Relaxed structures: Ag2O

In Ag2O, every Ag atom was replaced by Li or In. Each began in the structure of Ag2O, and the atoms and the lattice relaxed within its symmetry.

Ag2O (Pn-3m), relaxed in PBE+SOC (SIESTA):
{"group": "Pn-3m", "origin": 2, "cell": {"a": 4.823}, "sites": [["Ag", "4c", 0, 0, 0.5], ["O", "2a", 0.25, 0.25, 0.25]]}

Li2O (Pn-3m), unstable to distortion according to a learned potential, relaxed in PBE (VASP):
{"group": "Pn-3m", "origin": 2, "cell": {"a": 4.173}, "sites": [["Li", "4c", 0, 0, 0.5], ["O", "2a", 0.25, 0.25, 0.25]]}

Li2O (Pn-3m), unstable to distortion according to a learned potential, relaxed in PBE+SOC (SIESTA):
{"group": "Pn-3m", "origin": 2, "cell": {"a": 4.219}, "sites": [["Li", "4c", 0, 0, 0.5], ["O", "2a", 0.25, 0.25, 0.25]]}

In2O (Pn-3m), unstable to distortion according to a learned potential, relaxed in PBE (VASP):
{"group": "Pn-3m", "origin": 2, "cell": {"a": 5.139}, "sites": [["In", "4c", 0, 0, 0.5], ["O", "2a", 0.25, 0.25, 0.25]]}

In2O (Pn-3m), unstable to distortion according to a learned potential, relaxed in PBE+SOC (SIESTA):
{"group": "Pn-3m", "origin": 2, "cell": {"a": 5.18}, "sites": [["In", "4c", 0, 0, 0.5], ["O", "2a", 0.25, 0.25, 0.25]]}
